Relaxed structures: In2Ga3AlSb6

In In2Ga3AlSb6, every Al atom was replaced by B or Au. Each began in the structure of In2Ga3AlSb6, and the atoms and the lattice relaxed within its symmetry.

In2Ga3BSb6 (P3m1), relaxed in PBE (CP2K):
{"group": "P3m1", "cell": {"a": 4.404, "c": 21.793}, "sites": [["B", "1a", 0, 0, 0.5064], ["Ga", "1a", 0, 0, 0.0032], ["Ga", "1b", "1/3", "2/3", 0.168], ["Ga", "1b", "1/3", "2/3", 0.6537], ["In", "1c", "2/3", "1/3", 0.3446], ["In", "1c", "2/3", "1/3", 0.8298], ["Sb", "1a", 0, 0, 0.1267], ["Sb", "1a", 0, 0, 0.6119], ["Sb", "1b", "1/3", "2/3", 0.2912], ["Sb", "1b", "1/3", "2/3", 0.7769], ["Sb", "1c", "2/3", "1/3", 0.4762], ["Sb", "1c", "2/3", "1/3", 0.9613]]}

In2Ga3AuSb6 (P3m1), relaxed in PBE (CP2K):
{"group": "P3m1", "cell": {"a": 4.503, "c": 22.244}, "sites": [["Au", "1a", 0, 0, 0.5013], ["Ga", "1a", 0, 0, 0.0035], ["Ga", "1b", "1/3", "2/3", 0.1639], ["Ga", "1b", "1/3", "2/3", 0.6628], ["In", "1c", "2/3", "1/3", 0.3353], ["In", "1c", "2/3", "1/3", 0.8347], ["Sb", "1a", 0, 0, 0.1251], ["Sb", "1a", 0, 0, 0.6245], ["Sb", "1b", "1/3", "2/3", 0.2853], ["Sb", "1b", "1/3", "2/3", 0.785], ["Sb", "1c", "2/3", "1/3", 0.4644], ["Sb", "1c", "2/3", "1/3", 0.9642]]}
